Crystal record: Cd3ZnHg2O6 (C2/m)

Cd3ZnHg2O6 was derived from CdHgO2 (R-3m) by replacing 33.3% of the Hg by Zn in an ordered pattern.

Method
The geometry is from r2SCAN (VASP, 520 eV cutoff) under symmetry constraints. Single-point runs followed with the hybrid HSE06 (VASP). Values from PBEsol (VASP) follow a separate relaxation.

Computing times, on virtual CPUs of a shared AMD EPYC server
Method | k-points | One run
r2SCAN (VASP) | 5×5×4 | not given
r2SCAN (GPAW) | 5×5×4 | 22 min on 8 CPUs
PBEsol (VASP) | 5×5×4 | not given
TPSS (VASP) | 5×5×4 | not given
TM (VASP) | 5×5×4 | not given
M06-SX (VASP) | 3×3×2 | not given
HSE06 (VASP) | 3×3×2 | not given
RPA@r2SCAN (VASP) | n/a | not given
One run is the wall time to compute the 12-atom cell from scratch, at fixed geometry with those k-points, plus any analysis of its bands, orbitals and charges, which differs between methods. The RPA's time for a cell covers about twenty starts of its program, on the primitive cell and several k-meshes, which count as one run.

The cell's proportions changed by 54% as it relaxed. Spin-orbit coupling is left out of the properties listed below, though the crystal holds Hg.

Structure
The crystal is monoclinic (C2/m). Its primitive cell in extended XYZ format, in Å:
12
Lattice="5.0869 3.0571 0.6111 -4.9828 2.8768 -1.2222 -0.6094 0.3518 5.6635" pbc="T T T"
O -4.34 2.506 0.446
O -0.921 2.501 1.251
O 2.46 2.604 1.862
O -1.252 0.723 3.995
O -2.966 3.681 3.19
O 0.416 3.785 3.801
Cd 0.544 1.645 2.832
Cd -1.049 4.641 2.221
Cd -2.796 1.614 2.221
Zn 0 0 0
Hg -1.637 2.918 -0.611
Hg 1.741 3.016 0

Properties
Method | Band gap (eV) | Formation energy (eV/atom) | Volume per atom (Å³) | Bulk modulus (GPa)
r2SCAN | 1.02 | −0.959 | 14.47 | n/a
HSE06 | 1.81 | n/a | n/a | n/a
PBEsol | 0.70 | −0.832 | 14.23 | 56

In r2SCAN the gap is nearly direct in this ordered cell; the valence edge is mainly O p. Local-orbital PBEsol+D3 in the program SIESTA has no result, as it relaxes the crystal to another structure. The machine-learned potential MACE-MPA-0 has no result, as it relaxes the crystal to another structure.

Stability
At 0 K, PBEsol finds it unstable, with imaginary vibration at the zone centre (down to 50i cm⁻¹). The RPA's numerical error is about 5 meV per atom in a crystal with a clear gap and 15 in one without, or at times three times that, so it doesn't resolve smaller differences. In RPA@r2SCAN (VASP), at the r2SCAN geometry, this crystal's formation energy from the elements is −0.968 eV/atom.